Crystal record: ReVS4 (R3m)

ReVS4 was modelled from MoVS4 (R3m; itself made from MoS2 by substitution) by replacing Mo by Re.

How was it computed?
rev-vdW-DF2: plane-wave DFT (VASP), gave the structure

Computing times, on virtual CPUs of a shared Intel Xeon server
Method | k-points | One run
rev-vdW-DF2 (VASP) | 14×14×14 | not given
r2SCAN+D3(BJ) (VASP) | 14×14×14 | not given
PBEsol+DMFT (w2dynamics) | 12×12×12 | 13 min on 8 CPUs
One run is the wall time to compute the 6-atom cell from scratch, at fixed geometry with those k-points, plus any analysis of its bands, orbitals and charges, which differs between methods. DMFT's k-points and times are for primitive cells, which can have fewer atoms, and one run covers its bands and all the iterations of its loop.

The formation energy's elemental references include the S8 molecule. The density of states is a broadened average over interpolated bands, and can be 20% or more from the value at the Fermi level itself.

Where are the atoms?
Trigonal, R3m (No. 160, hexagonal axes), with a = 3.187 Å, c = 34.058 Å
S 3a (0, 0, 0.7103), 3a (0, 0, 0.6246), 3a (0, 0, 0.2108), 3a (0, 0, 0.1205)
V 3a (0, 0, 0.0008)
Re 3a (0, 0, 0.4990)

What does the calculation predict?
Property | rev-vdW-DF2
Formation energy (eV/atom) | −0.753
Volume per atom (Å³) | 16.64
Density of states at E_F (states/eV per atom) | 0.87

It has no band gap in rev-vdW-DF2, and the states at the Fermi level are mainly Re d and V d. Dynamical mean-field theory (PBEsol+DMFT in w2dynamics; U = 4.9 eV and J = 0.64 eV on V d; a static U of 3 eV on S p) describes the paramagnet at 600 K. Such results depend on U and J, and some true Mott insulators stay metals. The paramagnet is a Fermi liquid. It has a mass enhancement of 1.1 and no large unscreened d moment.